Relaxed structures: YScInN3

One point defect at a time was put into YScInN3: N vacancy (next to 1 In, 4 Sc and 1 Y); Sc vacancy. The perfect cell has 30 atoms. Its lattice was held, and the atoms relaxed.

YScInN3 (I4mm), relaxed in r2SCAN+rVV10:
{"group": "I4mm", "cell": {"a": 3.321, "c": 14.022}, "sites": [["In", "2a", 0, 0, 0.6619], ["N", "2a", 0, 0, 0.1617], ["N", "2a", 0, 0, 0.5014], ["N", "2a", 0, 0, 0.8412], ["Sc", "2a", 0, 0, 0.0015], ["Y", "2a", 0, 0, 0.3323]]}

A neutral N vacancy (next to 1 In, 4 Sc and 1 Y) in YScInN3 (I4mm), 30-atom cell, spin-polarized, relaxed in r2SCAN:
{"group": "I4", "cell": {"a": 7.442, "c": 14.062}, "sites": [["In", "2a", 0, 0, 0.0292], ["In", "8c", 0.1037, 0.6991, 0.563], ["N", "2a", 0, 0, 0.249], ["N", "2a", 0, 0, 0.566], ["N", "8c", 0.0994, 0.7015, 0.7454], ["N", "8c", 0.101, 0.6996, 0.4028], ["N", "8c", 0.1012, 0.6976, 0.0621], ["Sc", "2a", 0, 0, 0.4004], ["Sc", "8c", 0.1118, 0.6777, 0.9015], ["Y", "2a", 0, 0, 0.7283], ["Y", "8c", 0.1007, 0.7033, 0.2318]]}

A neutral N vacancy (next to 1 In, 4 Sc and 1 Y) in YScInN3 (I4mm), 30-atom cell, spin-polarized, relaxed in PBEsol:
{"group": "I4", "cell": {"a": 7.394, "c": 14.01}, "sites": [["In", "2a", 0, 0, 0.0294], ["In", "8c", 0.1034, 0.6991, 0.5628], ["N", "2a", 0, 0, 0.2492], ["N", "2a", 0, 0, 0.566], ["N", "8c", 0.0994, 0.7017, 0.7467], ["N", "8c", 0.1011, 0.6975, 0.0623], ["N", "8c", 0.1012, 0.6998, 0.4021], ["Sc", "2a", 0, 0, 0.3998], ["Sc", "8c", 0.1117, 0.6781, 0.901], ["Y", "2a", 0, 0, 0.7281], ["Y", "8c", 0.1007, 0.7031, 0.2317]]}

A neutral N vacancy (next to 1 In, 4 Sc and 1 Y) in YScInN3 (I4mm), 30-atom cell, spin-polarized, relaxed in r2SCAN+rVV10:
{"group": "I4", "cell": {"a": 7.426, "c": 14.022}, "sites": [["In", "2a", 0, 0, 0.03], ["In", "8c", 0.1036, 0.6992, 0.5633], ["N", "2a", 0, 0, 0.2486], ["N", "2a", 0, 0, 0.5659], ["N", "8c", 0.0993, 0.7015, 0.745], ["N", "8c", 0.101, 0.6979, 0.062], ["N", "8c", 0.1012, 0.6995, 0.4028], ["Sc", "2a", 0, 0, 0.4005], ["Sc", "8c", 0.1113, 0.6782, 0.9015], ["Y", "2a", 0, 0, 0.7286], ["Y", "8c", 0.1006, 0.7034, 0.2317]]}

A neutral Sc vacancy in YScInN3 (I4mm), 30-atom cell, spin-polarized, relaxed in r2SCAN:
{"group": "I4", "cell": {"a": 7.442, "c": 14.062}, "sites": [["In", "2a", 0, 0, 0.6611], ["In", "8c", 0.0976, 0.7068, 0.1586], ["N", "2a", 0, 0, 0.1739], ["N", "2a", 0, 0, 0.5048], ["N", "2a", 0, 0, 0.815], ["N", "8c", 0.1025, 0.6994, 0.3427], ["N", "8c", 0.1097, 0.6942, 0.6616], ["N", "8c", 0.1098, 0.6722, 0.0012], ["Sc", "8c", 0.1096, 0.6952, 0.5033], ["Y", "2a", 0, 0, 0.3382], ["Y", "8c", 0.0986, 0.7024, 0.8342]]}

A neutral Sc vacancy in YScInN3 (I4mm), 30-atom cell, spin-polarized, relaxed in r2SCAN+rVV10:
{"group": "I4", "cell": {"a": 7.426, "c": 14.022}, "sites": [["In", "2a", 0, 0, 0.6612], ["In", "8c", 0.0979, 0.7062, 0.1592], ["N", "2a", 0, 0, 0.1733], ["N", "2a", 0, 0, 0.5043], ["N", "2a", 0, 0, 0.8156], ["N", "8c", 0.1023, 0.6995, 0.3421], ["N", "8c", 0.1088, 0.6946, 0.6616], ["N", "8c", 0.1096, 0.6728, 0.0013], ["Sc", "8c", 0.1101, 0.6953, 0.5035], ["Y", "2a", 0, 0, 0.338], ["Y", "8c", 0.0985, 0.7025, 0.8342]]}
